Relaxed structures: Ba3InSe4Cl

In Ba3InSe4Cl, one In atom in 4 was replaced by Cd, Sn or Hg. All runs used one cell of 36 atoms, in which the atoms and the lattice relaxed.

Ba3InSe4Cl (I4/mcm), relaxed in r2SCAN (our DFT code):
{"group": "I4/mcm", "cell": {"a": 8.606, "c": 15.211}, "sites": [["Ba", "4a", 0, 0, 0.25], ["Ba", "8h", 0.1539, 0.3461, 0], ["Cl", "4c", 0, 0, 0], ["In", "4b", 0, 0.5, 0.25], ["Se", "16l", 0.1613, 0.3387, 0.3576]]}

Ba3InSe4Cl (started in I4/mcm), relaxed in BEEF-vdW (VASP):
{"group": "Fmmm", "cell": {"a": 12.323, "b": 12.324, "c": 15.388}, "sites": [["Ba", "8f", 0.25, 0.25, 0.25], ["Ba", "8g", 0.1545, 0, 0], ["Ba", "8h", 0, 0.1544, 0.5], ["Cl", "8e", 0.25, 0.25, 0], ["In", "8i", 0, 0, 0.25], ["Se", "16m", 0, 0.1611, 0.1418], ["Se", "16n", 0.1611, 0, 0.3582]]}

Ba3InSe4Cl (started in I4/mcm), relaxed in r2SCAN+rVV10 (our DFT code):
{"group": "Fmmm", "cell": {"a": 12.059, "b": 12.06, "c": 15.141}, "sites": [["Ba", "8f", 0.25, 0.25, 0.25], ["Ba", "8g", 0.1527, 0, 0], ["Ba", "8h", 0, 0.1527, 0.5], ["Cl", "8e", 0.25, 0.25, 0], ["In", "8i", 0, 0, 0.25], ["Se", "16m", 0, 0.1627, 0.1426], ["Se", "16n", 0.1627, 0, 0.3574]]}

Ba3InSe4Cl (I4/mcm), relaxed in HSE06 (our DFT code):
{"group": "I4/mcm", "cell": {"a": 8.609, "c": 15.186}, "sites": [["Ba", "4a", 0, 0, 0.25], ["Ba", "8h", 0.1543, 0.3457, 0.5], ["Cl", "4c", 0, 0, 0], ["In", "4b", 0, 0.5, 0.25], ["Se", "16l", 0.1608, 0.3392, 0.1422]]}

Cd substituting for In in Ba3InSe4Cl (I4/mcm), 1 in 4, relaxed in r2SCAN (our DFT code):
{"group": "Amm2", "cell": {"a": 12.181, "b": 12.128, "c": 15.244}, "sites": [["Ba", "4c", 0.1538, 0, 0.251], ["Ba", "4c", 0.3461, 0, 0.7509], ["Ba", "4d", 0, 0.1546, 0.7497], ["Ba", "4e", 0.5, 0.1531, 0.2484], ["Ba", "8f", 0.2539, 0.2458, 0.9997], ["Cd", "2b", 0.5, 0, 0.0012], ["Cl", "8f", 0.2493, 0.2495, 0.7502], ["In", "2a", 0, 0, 0.0004], ["In", "2a", 0, 0, 0.5009], ["In", "2b", 0.5, 0, 0.4988], ["Se", "4c", 0.1612, 0, 0.8931], ["Se", "4c", 0.1618, 0, 0.6076], ["Se", "4c", 0.3362, 0, 0.1096], ["Se", "4c", 0.3381, 0, 0.393], ["Se", "4d", 0, 0.162, 0.107], ["Se", "4d", 0, 0.1626, 0.3939], ["Se", "4e", 0.5, 0.1617, 0.606], ["Se", "4e", 0.5, 0.1618, 0.8895]]}

Cd substituting for In in Ba3InSe4Cl (I4/mcm), 1 in 4, relaxed in PBEsol (our DFT code) (doubtful: it relaxed to a cell whose proportions differ from the given one's by over 8%):
{"group": "Amm2", "cell": {"a": 11.932, "b": 11.893, "c": 15.077}, "sites": [["Ba", "4c", 0.1517, 0, 0.2506], ["Ba", "4c", 0.3482, 0, 0.7509], ["Ba", "4d", 0, 0.1525, 0.7497], ["Ba", "4e", 0.5, 0.1512, 0.2485], ["Ba", "8f", 0.2538, 0.2459, 0.9988], ["Cd", "2b", 0.5, 0, 0.001], ["Cl", "8f", 0.2495, 0.2497, 0.751], ["In", "2a", 0, 0, 0.0006], ["In", "2a", 0, 0, 0.5007], ["In", "2b", 0.5, 0, 0.4991], ["Se", "4c", 0.164, 0, 0.8926], ["Se", "4c", 0.1649, 0, 0.6079], ["Se", "4c", 0.3341, 0, 0.1095], ["Se", "4c", 0.3352, 0, 0.3927], ["Se", "4d", 0, 0.165, 0.1074], ["Se", "4d", 0, 0.1655, 0.3934], ["Se", "4e", 0.5, 0.1642, 0.8897], ["Se", "4e", 0.5, 0.1645, 0.6067]]}

Cd substituting for In in Ba3InSe4Cl (I4/mcm), 1 in 4, relaxed in BEEF-vdW (VASP):
{"group": "Amm2", "cell": {"a": 12.345, "b": 12.295, "c": 15.416}, "sites": [["Ba", "4c", 0.1553, 0, 0.2509], ["Ba", "4c", 0.3454, 0, 0.7512], ["Ba", "4d", 0, 0.1555, 0.7497], ["Ba", "4e", 0.5, 0.1537, 0.2482], ["Ba", "8f", 0.2556, 0.2449, 0.9997], ["Cd", "2b", 0.5, 0, 0.0005], ["Cl", "8f", 0.2488, 0.2493, 0.7503], ["In", "2a", 0, 0, 0.0004], ["In", "2a", 0, 0, 0.5013], ["In", "2b", 0.5, 0, 0.4987], ["Se", "4c", 0.1611, 0, 0.8926], ["Se", "4c", 0.1617, 0, 0.6085], ["Se", "4c", 0.3356, 0, 0.1097], ["Se", "4c", 0.3381, 0, 0.3926], ["Se", "4d", 0, 0.1618, 0.1074], ["Se", "4d", 0, 0.1624, 0.3937], ["Se", "4e", 0.5, 0.1617, 0.6065], ["Se", "4e", 0.5, 0.1631, 0.8888]]}

Cd substituting for In in Ba3InSe4Cl (I4/mcm), 1 in 4, relaxed in r2SCAN+rVV10 (our DFT code):
{"group": "Amm2", "cell": {"a": 12.078, "b": 12.009, "c": 15.167}, "sites": [["Ba", "4c", 0.1522, 0, 0.2509], ["Ba", "4c", 0.3473, 0, 0.7509], ["Ba", "4d", 0, 0.1531, 0.7497], ["Ba", "4e", 0.5, 0.1518, 0.2483], ["Ba", "8f", 0.2531, 0.2461, 0], ["Cd", "2b", 0.5, 0, 0.0017], ["Cl", "8f", 0.2494, 0.2496, 0.7499], ["In", "2a", 0, 0, 0.0003], ["In", "2a", 0, 0, 0.5008], ["In", "2b", 0.5, 0, 0.4986], ["Se", "4c", 0.1625, 0, 0.8931], ["Se", "4c", 0.1633, 0, 0.6073], ["Se", "4c", 0.3347, 0, 0.1095], ["Se", "4c", 0.3367, 0, 0.393], ["Se", "4d", 0, 0.1635, 0.1069], ["Se", "4d", 0, 0.1642, 0.394], ["Se", "4e", 0.5, 0.163, 0.6059], ["Se", "4e", 0.5, 0.1631, 0.8901]]}

Cd substituting for In in Ba3InSe4Cl (I4/mcm), 1 in 4, relaxed in HSE06 (our DFT code):
{"group": "Amm2", "cell": {"a": 12.227, "b": 12.077, "c": 15.246}, "sites": [["Ba", "4c", 0.1537, 0, 0.2513], ["Ba", "4c", 0.3437, 0, 0.7498], ["Ba", "4d", 0, 0.1547, 0.7496], ["Ba", "4e", 0.5, 0.1537, 0.2485], ["Ba", "8f", 0.2513, 0.2447, 0.0002], ["Cd", "2b", 0.5, 0, 0.005], ["Cl", "8f", 0.2493, 0.2488, 0.7502], ["In", "2a", 0, 0, 0.0001], ["In", "2a", 0, 0, 0.5006], ["In", "2b", 0.5, 0, 0.4973], ["Se", "4c", 0.1602, 0, 0.8929], ["Se", "4c", 0.1605, 0, 0.6074], ["Se", "4c", 0.336, 0, 0.1113], ["Se", "4c", 0.3391, 0, 0.3919], ["Se", "4d", 0, 0.1614, 0.1076], ["Se", "4d", 0, 0.1626, 0.3935], ["Se", "4e", 0.5, 0.1584, 0.8893], ["Se", "4e", 0.5, 0.162, 0.6045]]}

Sn substituting for In in Ba3InSe4Cl (I4/mcm), 1 in 4, spin-polarized, relaxed in r2SCAN (our DFT code):
{"group": "Amm2", "cell": {"a": 12.179, "b": 12.172, "c": 15.315}, "sites": [["Ba", "4c", 0.1521, 0, 0.2525], ["Ba", "4c", 0.3455, 0, 0.7491], ["Ba", "4d", 0, 0.1544, 0.7503], ["Ba", "4e", 0.5, 0.1521, 0.2481], ["Ba", "8f", 0.2486, 0.2491, 0.4988], ["Cl", "8f", 0.2489, 0.2497, 0.7514], ["In", "2a", 0, 0, 0.0007], ["In", "2a", 0, 0, 0.5006], ["In", "2b", 0.5, 0, 0.4996], ["Se", "4c", 0.161, 0, 0.6076], ["Se", "4c", 0.1613, 0, 0.893], ["Se", "4c", 0.3346, 0, 0.111], ["Se", "4c", 0.3387, 0, 0.3925], ["Se", "4d", 0, 0.1613, 0.1079], ["Se", "4d", 0, 0.1619, 0.3939], ["Se", "4e", 0.5, 0.1619, 0.6063], ["Se", "4e", 0.5, 0.1633, 0.8871], ["Sn", "2b", 0.5, 0, 0.9997]]}

Sn substituting for In in Ba3InSe4Cl (I4/mcm), 1 in 4, spin-polarized, relaxed in PBEsol (our DFT code) (doubtful: it relaxed to a cell whose proportions differ from the given one's by over 8%):
{"group": "Amm2", "cell": {"a": 11.938, "b": 11.929, "c": 15.153}, "sites": [["Ba", "4c", 0.1502, 0, 0.2525], ["Ba", "4c", 0.3472, 0, 0.7492], ["Ba", "4d", 0, 0.1527, 0.7502], ["Ba", "4e", 0.5, 0.1499, 0.2477], ["Ba", "8f", 0.2486, 0.249, 0.499], ["Cl", "8f", 0.2488, 0.2497, 0.7513], ["In", "2a", 0, 0, 0.0005], ["In", "2a", 0, 0, 0.5005], ["In", "2b", 0.5, 0, 0.4996], ["Se", "4c", 0.1638, 0, 0.6079], ["Se", "4c", 0.1643, 0, 0.8928], ["Se", "4c", 0.332, 0, 0.1113], ["Se", "4c", 0.3359, 0, 0.3922], ["Se", "4d", 0, 0.164, 0.1082], ["Se", "4d", 0, 0.165, 0.3936], ["Se", "4e", 0.5, 0.1647, 0.6068], ["Se", "4e", 0.5, 0.1661, 0.887], ["Sn", "2b", 0.5, 0, 0.9996]]}

Sn substituting for In in Ba3InSe4Cl (I4/mcm), 1 in 4, spin-polarized, relaxed in BEEF-vdW (VASP):
{"group": "Amm2", "cell": {"a": 12.334, "b": 12.329, "c": 15.491}, "sites": [["Ba", "4c", 0.1529, 0, 0.2523], ["Ba", "4c", 0.345, 0, 0.7492], ["Ba", "4d", 0, 0.155, 0.7503], ["Ba", "4e", 0.5, 0.1528, 0.2481], ["Ba", "8f", 0.2482, 0.2488, 0.4989], ["Cl", "8f", 0.2487, 0.2496, 0.7512], ["In", "2a", 0, 0, 0.0007], ["In", "2a", 0, 0, 0.5006], ["In", "2b", 0.5, 0, 0.4996], ["Se", "4c", 0.1608, 0, 0.6082], ["Se", "4c", 0.1612, 0, 0.8925], ["Se", "4c", 0.3349, 0, 0.1116], ["Se", "4c", 0.3388, 0, 0.392], ["Se", "4d", 0, 0.1612, 0.1085], ["Se", "4d", 0, 0.1617, 0.3933], ["Se", "4e", 0.5, 0.1617, 0.6069], ["Se", "4e", 0.5, 0.1632, 0.8865], ["Sn", "2b", 0.5, 0, 0.9996]]}

Sn substituting for In in Ba3InSe4Cl (I4/mcm), 1 in 4, spin-polarized, relaxed in r2SCAN+rVV10 (our DFT code):
{"group": "Amm2", "cell": {"a": 12.064, "b": 12.059, "c": 15.243}, "sites": [["Ba", "4c", 0.1509, 0, 0.2526], ["Ba", "4c", 0.3467, 0, 0.7491], ["Ba", "4d", 0, 0.1532, 0.7502], ["Ba", "4e", 0.5, 0.1509, 0.248], ["Ba", "8f", 0.2487, 0.2492, 0.4991], ["Cl", "8f", 0.249, 0.2498, 0.7511], ["In", "2a", 0, 0, 0.0006], ["In", "2a", 0, 0, 0.5005], ["In", "2b", 0.5, 0, 0.4996], ["Se", "4c", 0.1624, 0, 0.6074], ["Se", "4c", 0.1627, 0, 0.8931], ["Se", "4c", 0.333, 0, 0.1107], ["Se", "4c", 0.3373, 0, 0.3927], ["Se", "4d", 0, 0.1627, 0.1078], ["Se", "4d", 0, 0.1634, 0.3941], ["Se", "4e", 0.5, 0.1633, 0.6062], ["Se", "4e", 0.5, 0.1649, 0.8875], ["Sn", "2b", 0.5, 0, 0.9997]]}

Sn substituting for In in Ba3InSe4Cl (I4/mcm), 1 in 4, spin-polarized, relaxed in HSE06 (our DFT code):
{"group": "Amm2", "cell": {"a": 12.182, "b": 12.175, "c": 15.291}, "sites": [["Ba", "4c", 0.1526, 0, 0.2524], ["Ba", "4c", 0.3451, 0, 0.7491], ["Ba", "4d", 0, 0.1549, 0.7502], ["Ba", "4e", 0.5, 0.1526, 0.248], ["Ba", "8f", 0.2483, 0.2489, 0.4982], ["Cl", "8f", 0.2487, 0.2497, 0.752], ["In", "2a", 0, 0, 0.0007], ["In", "2a", 0, 0, 0.5007], ["In", "2b", 0.5, 0, 0.4996], ["Se", "4c", 0.1605, 0, 0.6078], ["Se", "4c", 0.1607, 0, 0.8929], ["Se", "4c", 0.3354, 0, 0.1113], ["Se", "4c", 0.3392, 0, 0.3925], ["Se", "4d", 0, 0.1608, 0.1081], ["Se", "4d", 0, 0.1613, 0.3938], ["Se", "4e", 0.5, 0.1615, 0.6064], ["Se", "4e", 0.5, 0.1626, 0.8868], ["Sn", "2b", 0.5, 0, 0.9996]]}

Hg substituting for In in Ba3InSe4Cl (I4/mcm), 1 in 4, relaxed in r2SCAN (our DFT code):
{"group": "Amm2", "cell": {"a": 12.165, "b": 12.14, "c": 15.252}, "sites": [["Ba", "4c", 0.1528, 0, 0.2518], ["Ba", "4c", 0.3461, 0, 0.7504], ["Ba", "4d", 0, 0.1543, 0.7497], ["Ba", "4e", 0.5, 0.1528, 0.2479], ["Ba", "8f", 0.2536, 0.246, 0.9987], ["Cl", "8f", 0.2494, 0.2498, 0.751], ["Hg", "2b", 0.5, 0, 0.001], ["In", "2a", 0, 0, 0.0007], ["In", "2a", 0, 0, 0.5006], ["In", "2b", 0.5, 0, 0.4994], ["Se", "4c", 0.1614, 0, 0.8932], ["Se", "4c", 0.1618, 0, 0.6075], ["Se", "4c", 0.3361, 0, 0.1108], ["Se", "4c", 0.3384, 0, 0.3929], ["Se", "4d", 0, 0.1618, 0.1075], ["Se", "4d", 0, 0.1623, 0.3936], ["Se", "4e", 0.5, 0.1617, 0.8883], ["Se", "4e", 0.5, 0.162, 0.6061]]}

Hg substituting for In in Ba3InSe4Cl (I4/mcm), 1 in 4, relaxed in PBEsol (our DFT code) (doubtful: it relaxed to a cell whose proportions differ from the given one's by over 8%):
{"group": "Amm2", "cell": {"a": 11.926, "b": 11.905, "c": 15.079}, "sites": [["Ba", "4c", 0.1511, 0, 0.2514], ["Ba", "4c", 0.348, 0, 0.7506], ["Ba", "4d", 0, 0.1524, 0.7497], ["Ba", "4e", 0.5, 0.1509, 0.248], ["Ba", "8f", 0.2539, 0.2458, 0.9982], ["Cl", "8f", 0.2495, 0.25, 0.7516], ["Hg", "2b", 0.5, 0, 0.0008], ["In", "2a", 0, 0, 0.0006], ["In", "2a", 0, 0, 0.5006], ["In", "2b", 0.5, 0, 0.4996], ["Se", "4c", 0.164, 0, 0.8925], ["Se", "4c", 0.1649, 0, 0.6078], ["Se", "4c", 0.3336, 0, 0.1105], ["Se", "4c", 0.3355, 0, 0.3927], ["Se", "4d", 0, 0.1647, 0.1077], ["Se", "4d", 0, 0.1653, 0.3933], ["Se", "4e", 0.5, 0.1646, 0.8887], ["Se", "4e", 0.5, 0.1646, 0.6067]]}

Hg substituting for In in Ba3InSe4Cl (I4/mcm), 1 in 4, relaxed in BEEF-vdW (VASP):
{"group": "Amm2", "cell": {"a": 12.335, "b": 12.286, "c": 15.449}, "sites": [["Ba", "4c", 0.1538, 0, 0.252], ["Ba", "4c", 0.3454, 0, 0.7505], ["Ba", "4d", 0, 0.1552, 0.7496], ["Ba", "4e", 0.5, 0.1533, 0.2475], ["Ba", "8f", 0.2546, 0.2453, 0.9986], ["Cl", "8f", 0.249, 0.2497, 0.751], ["Hg", "2b", 0.5, 0, 0.0013], ["In", "2a", 0, 0, 0.0006], ["In", "2a", 0, 0, 0.5012], ["In", "2b", 0.5, 0, 0.4991], ["Se", "4c", 0.1612, 0, 0.8927], ["Se", "4c", 0.1617, 0, 0.6083], ["Se", "4c", 0.3348, 0, 0.1117], ["Se", "4c", 0.3385, 0, 0.3925], ["Se", "4d", 0, 0.1617, 0.1078], ["Se", "4d", 0, 0.1624, 0.3936], ["Se", "4e", 0.5, 0.1619, 0.6064], ["Se", "4e", 0.5, 0.1625, 0.887]]}

Hg substituting for In in Ba3InSe4Cl (I4/mcm), 1 in 4, relaxed in r2SCAN+rVV10 (our DFT code):
{"group": "Amm2", "cell": {"a": 12.05, "b": 12.029, "c": 15.173}, "sites": [["Ba", "4c", 0.1516, 0, 0.2515], ["Ba", "4c", 0.3475, 0, 0.7507], ["Ba", "4d", 0, 0.1529, 0.7499], ["Ba", "4e", 0.5, 0.1515, 0.2477], ["Ba", "8f", 0.2535, 0.2465, 0.9988], ["Cl", "8f", 0.2494, 0.25, 0.7509], ["Hg", "2b", 0.5, 0, 0.0006], ["In", "2a", 0, 0, 0.0007], ["In", "2a", 0, 0, 0.5007], ["In", "2b", 0.5, 0, 0.4994], ["Se", "4c", 0.1628, 0, 0.8932], ["Se", "4c", 0.1634, 0, 0.6074], ["Se", "4c", 0.3347, 0, 0.1102], ["Se", "4c", 0.3369, 0, 0.3931], ["Se", "4d", 0, 0.1631, 0.1074], ["Se", "4d", 0, 0.164, 0.3941], ["Se", "4e", 0.5, 0.1632, 0.6061], ["Se", "4e", 0.5, 0.1636, 0.8888]]}

Hg substituting for In in Ba3InSe4Cl (I4/mcm), 1 in 4, relaxed in HSE06 (our DFT code):
{"group": "Amm2", "cell": {"a": 12.178, "b": 12.134, "c": 15.235}, "sites": [["Ba", "4c", 0.1533, 0, 0.2518], ["Ba", "4c", 0.3453, 0, 0.7497], ["Ba", "4d", 0, 0.1548, 0.7497], ["Ba", "4e", 0.5, 0.1537, 0.2486], ["Ba", "8f", 0.2533, 0.2464, 0.9979], ["Cl", "8f", 0.2493, 0.2497, 0.7519], ["Hg", "2b", 0.5, 0, 0.0023], ["In", "2a", 0, 0, 0.0008], ["In", "2a", 0, 0, 0.5008], ["In", "2b", 0.5, 0, 0.4992], ["Se", "4c", 0.1609, 0, 0.8934], ["Se", "4c", 0.1611, 0, 0.6078], ["Se", "4c", 0.3365, 0, 0.111], ["Se", "4c", 0.3392, 0, 0.3923], ["Se", "4d", 0, 0.1611, 0.1079], ["Se", "4d", 0, 0.1618, 0.3935], ["Se", "4e", 0.5, 0.1591, 0.8874], ["Se", "4e", 0.5, 0.162, 0.6056]]}
